Relaxed structures: Al2PAs

Biaxial strain was applied to Al2PAs in the (0001) plane. Positive strain is tensile. Indices refer to the conventional cell of the ordered crystal (R3m). On the cubic axes of the simpler crystal in which P and As aren't told apart, (0001) is of the type {111}. The atoms and the rest of the lattice relaxed, so that the only stress is the imposed one.

Al2PAs (R3m), -1.5% biaxial strain in the (0001) plane, relaxed in PBE (VASP):
{"group": "R3m", "cell": {"a": 3.912, "c": 19.614}, "sites": [["Al", "3a", 0, 0, 0.0032], ["Al", "3a", 0, 0, 0.4979], ["As", "3a", 0, 0, 0.6241], ["P", "3a", 0, 0, 0.1248]]}

Al2PAs (R3m), -0.75% biaxial strain in the (0001) plane, relaxed in PBE (VASP):
{"group": "R3m", "cell": {"a": 3.942, "c": 19.538}, "sites": [["Al", "3a", 0, 0, 0.5023], ["Al", "3a", 0, 0, 0.9971], ["As", "3a", 0, 0, 0.3756], ["P", "3a", 0, 0, 0.875]]}

Al2PAs (R3m), +0.75% biaxial strain in the (0001) plane, relaxed in PBE (VASP):
{"group": "R3m", "cell": {"a": 4.001, "c": 19.392}, "sites": [["Al", "3a", 0, 0, 0.0024], ["Al", "3a", 0, 0, 0.4972], ["As", "3a", 0, 0, 0.625], ["P", "3a", 0, 0, 0.1255]]}

Al2PAs (R3m), +1.5% biaxial strain in the (0001) plane, relaxed in PBE (VASP):
{"group": "R3m", "cell": {"a": 4.031, "c": 19.322}, "sites": [["Al", "3a", 0, 0, 0.5031], ["Al", "3a", 0, 0, 0.9979], ["As", "3a", 0, 0, 0.3747], ["P", "3a", 0, 0, 0.8743]]}

Al2PAs (R3m), +1.5% biaxial strain in the (0001) plane, other dimensions held, relaxed in PBE (VASP):
{"group": "R3m", "cell": {"a": 4.031, "c": 19.464}, "sites": [["Al", "3a", 0, 0, 0.5029], ["Al", "3a", 0, 0, 0.9977], ["As", "3a", 0, 0, 0.3749], ["P", "3a", 0, 0, 0.8745]]}
